Computed properties of CrVS4 (P-6m2)

The starting structure is that of MoS2 (P6_3/mmc), with Mo replaced by equal parts of Cr and V in one ordered arrangement.

How was it computed?
We optimised the atoms and lattice with plane-wave PBE+D3(BJ) in GPAW, keeping the symmetry. We then ran r2SCAN+rVV10 (VASP) and all-electron LDA (VWN) (FLEUR) on the result.

Computing times, on virtual CPUs of a shared server
Method | k-points | One run
PBE+D3(BJ) (GPAW) | 13×13×3 | 3 min on 6 CPUs
LDA (VWN) (FLEUR) | 13×13×3 | not given
r2SCAN+rVV10 (VASP) | 13×13×3 | not given
One run is the wall time to compute the 6-atom cell from scratch, at fixed geometry with those k-points, plus any analysis of its bands, orbitals and charges, which differs between methods.

The density of states is a broadened average over interpolated bands, and can be 20% or more from the value at the Fermi level itself. The formation energy's elemental references include the S8 molecule. The spins were started parallel, and another order may lie lower.

Where are the atoms?
The crystal is hexagonal (P-6m2). Its primitive cell in POSCAR format:
CrVS4
1.0
-1.5372 2.6626 0
-1.5372 -2.6626 0
0 0 11.6846
S V Cr
4 1 1
Direct
0.6667 0.3333 0.3712
0.3333 0.6667 0.1242
0.6667 0.3333 0.6288
0.3333 0.6667 0.8758
0.3333 0.6667 0.5
0.6667 0.3333 0

What does the calculation predict?
Formation energy (eV/atom): PBE+D3(BJ) gives −0.898
Spin moment per atom (μB): PBE+D3(BJ) gives 0.11, r2SCAN+rVV10 gives 0.15, LDA (VWN) gives 0.00
Volume per atom (Å³): PBE+D3(BJ) gives 15.94
Density of states at E_F (states/eV per atom): PBE+D3(BJ) gives 0.36, r2SCAN+rVV10 gives 0.14, LDA (VWN) gives 0.50

It has no band gap in PBE+D3(BJ), and the states at the Fermi level are mainly V d.